Relaxed structures: Ti3CrN4

Films of Ti3CrN4 with (11-20) faces were cut to different thicknesses. Each has the bulk's composition, and bare surfaces. Indices refer to the conventional cell of the ordered crystal (R-3m). On the cubic axes of the simpler crystal in which Ti and Cr aren't told apart, (11-20) is of the type {110}. The in-plane lattice was held at the bulk's, and all atoms relaxed.

The (11-20) surface of Ti3CrN4 (R-3m), 4.5 Å film, spin-polarized, relaxed in PBEsol:
24
Lattice="9.6253 0.0001 0 -0.918 5.066 0 0 0 15.9725" pbc="T T F"
N 8.287 0.607 6.519
N 5.583 1.802 6.537
N 3.125 3.264 6.537
N 0.42 4.459 6.519
Ti 2.211 1.337 6.61
Ti -0.459 2.533 6.629
Ti 6.496 3.729 6.61
Cr 4.813 0 6.842
Ti 0 0 7.986
N 3.438 0.725 7.986
Ti 6.966 1.208 7.986
N 0.878 1.93 7.986
Cr 4.354 2.533 7.986
N 7.83 3.136 7.986
Ti 1.741 3.858 7.986
N 5.269 4.341 7.986
Cr 4.813 0 9.131
Ti -0.459 2.533 9.343
Ti 2.211 1.337 9.363
N 5.583 1.802 9.436
N 3.125 3.264 9.436
Ti 6.496 3.729 9.363
N 8.287 0.607 9.454
N 0.42 4.459 9.454

The (11-20) surface of Ti3CrN4 (R-3m), 4.5 Å film, spin-polarized, relaxed in r2SCAN (doubtful):
24
Lattice="9.7878 0.0186 0 -0.9237 5.0977 0 0 0 15.9725" pbc="T T F"
Cr 4.894 0.009 6.468
N 8.442 0.691 6.551
Ti 2.275 1.355 6.584
N 5.777 1.986 6.551
Ti -0.462 2.549 6.617
N 3.087 3.13 6.551
Ti 6.589 3.762 6.584
N 0.422 4.425 6.551
Ti 0 0 7.986
N 3.508 0.701 7.986
Ti 7.068 1.253 7.986
N 0.887 1.928 7.986
Cr 4.432 2.558 7.986
N 7.978 3.188 7.986
Ti 1.796 3.864 7.986
N 5.356 4.416 7.986
N 8.442 0.691 9.422
Ti 2.275 1.355 9.388
N 5.777 1.986 9.421
Ti -0.462 2.549 9.355
N 3.087 3.13 9.421
Ti 6.589 3.762 9.388
N 0.422 4.425 9.422
Cr 4.894 0.009 9.504

The (11-20) surface of Ti3CrN4 (R-3m), 5.9 Å film, spin-polarized, relaxed in PBEsol (doubtful):
32
Lattice="9.6253 0.0001 0 -0.918 5.066 0 0 0 17.4588" pbc="T T F"
N 8.285 0.634 6.525
N 5.619 1.868 6.519
N 3.089 3.198 6.519
N 0.422 4.432 6.525
Ti 2.261 1.335 6.652
Ti -0.459 2.533 6.656
Ti 6.446 3.731 6.652
Cr 4.813 0 6.847
Ti 0 0 7.893
Ti 6.965 1.237 7.89
Cr 4.354 2.533 7.872
Ti 1.742 3.829 7.89
N 3.503 0.7 8.005
N 0.883 1.921 7.953
N 7.825 3.145 7.953
N 5.204 4.366 8.005
N 8.284 0.612 9.506
N 5.663 1.833 9.454
N 3.044 3.233 9.454
N 0.424 4.454 9.506
Cr 4.813 0 9.587
Ti 2.201 1.296 9.569
Ti -0.459 2.533 9.566
Ti 6.506 3.77 9.569
Cr 4.354 2.533 10.612
Ti 0 0 10.802
Ti 6.905 1.198 10.807
Ti 1.802 3.868 10.807
N 3.548 0.665 10.94
N 0.881 1.899 10.934
N 7.826 3.167 10.934
N 5.16 4.401 10.94

The (11-20) surface of Ti3CrN4 (R-3m), 5.9 Å film, spin-polarized, relaxed in r2SCAN (doubtful):
32
Lattice="9.7878 0.0186 0 -0.9237 5.0977 0 0 0 17.4588" pbc="T T F"
Cr 4.894 0.009 6.457
N 8.428 0.672 6.542
N 5.756 1.997 6.549
N 3.108 3.12 6.549
N 0.436 4.444 6.542
Ti 2.317 1.283 6.652
Ti -0.462 2.549 6.673
Ti 6.547 3.834 6.652
Ti 7.042 1.3 7.847
Ti 1.822 3.816 7.847
Ti 0 0 7.855
N 0.898 1.919 7.938
N 7.966 3.198 7.938
N 3.568 0.664 7.956
Cr 4.432 2.558 7.958
N 5.296 4.452 7.956
Cr 4.894 0.009 9.5
N 8.428 0.649 9.521
N 5.758 1.903 9.503
N 3.106 3.213 9.503
N 0.436 4.467 9.521
Ti 2.284 1.268 9.612
Ti -0.462 2.549 9.603
Ti 6.58 3.849 9.612
Ti 0 0 10.786
Ti 7.009 1.285 10.806
Ti 1.855 3.832 10.806
N 3.57 0.571 10.91
N 0.898 1.895 10.917
N 7.966 3.221 10.917
N 5.294 4.545 10.91
Cr 4.432 2.558 11.001

The (11-20) surface of Ti3CrN4 (R-3m), 7.4 Å film, spin-polarized, relaxed in PBEsol (doubtful):
40
Lattice="9.6253 0.0001 0 -0.918 5.066 0 0 0 18.945" pbc="T T F"
N 8.27 0.626 6.535
N 5.624 1.866 6.51
N 3.084 3.2 6.51
N 0.437 4.44 6.535
Ti 2.27 1.334 6.64
Ti 6.437 3.732 6.64
Ti -0.459 2.533 6.664
Cr 4.813 0 6.81
Ti 0 0 7.856
Ti 6.938 1.244 7.902
Cr 4.354 2.533 7.891
Ti 1.769 3.822 7.902
N 3.52 0.688 8.006
N 0.888 1.915 7.958
N 7.82 3.151 7.958
N 5.188 4.378 8.006
Cr 4.813 0 9.473
N 8.291 0.61 9.473
Ti 2.165 1.299 9.473
N 5.608 1.878 9.473
Ti -0.459 2.533 9.473
N 3.099 3.188 9.473
Ti 6.542 3.767 9.473
N 0.416 4.456 9.473
N 3.52 0.688 10.939
N 5.188 4.378 10.939
Ti 6.938 1.244 11.043
N 0.888 1.915 10.987
N 7.82 3.151 10.987
Ti 1.769 3.822 11.043
Ti 0 0 11.089
Cr 4.354 2.533 11.054
Cr 4.813 0 12.135
Ti 2.27 1.334 12.305
Ti -0.459 2.533 12.281
Ti 6.437 3.732 12.305
N 8.27 0.626 12.41
N 5.624 1.866 12.435
N 3.084 3.2 12.435
N 0.437 4.44 12.41

The (11-20) surface of Ti3CrN4 (R-3m), 7.4 Å film, spin-polarized, relaxed in r2SCAN (doubtful):
40
Lattice="9.7878 0.0186 0 -0.9237 5.0977 0 0 0 18.945" pbc="T T F"
Cr 4.894 0.009 6.455
N 8.412 0.667 6.542
N 0.453 4.449 6.542
Ti 2.319 1.271 6.634
N 5.762 1.996 6.553
N 3.102 3.121 6.553
Ti 6.545 3.845 6.634
Ti -0.462 2.549 6.664
Ti 0 0 7.848
Ti 7.029 1.308 7.868
N 0.892 1.917 7.936
N 7.972 3.199 7.936
Ti 1.835 3.808 7.868
N 3.573 0.658 7.97
Cr 4.432 2.558 7.953
N 5.292 4.458 7.97
Cr 4.894 0.009 9.473
N 8.443 0.648 9.473
Ti 2.184 1.28 9.473
N 5.748 1.909 9.473
Ti -0.462 2.549 9.473
N 3.116 3.207 9.473
Ti 6.68 3.837 9.473
N 0.421 4.468 9.473
N 3.573 0.658 10.975
N 0.892 1.917 11.009
Cr 4.432 2.558 10.992
N 7.972 3.199 11.009
N 5.292 4.458 10.975
Ti 0 0 11.097
Ti 7.029 1.308 11.077
Ti 1.835 3.808 11.077
Ti 2.319 1.271 12.311
Ti -0.462 2.549 12.281
Ti 6.545 3.845 12.311
N 8.412 0.667 12.403
N 5.762 1.996 12.392
N 3.102 3.121 12.392
N 0.453 4.449 12.403
Cr 4.894 0.009 12.49
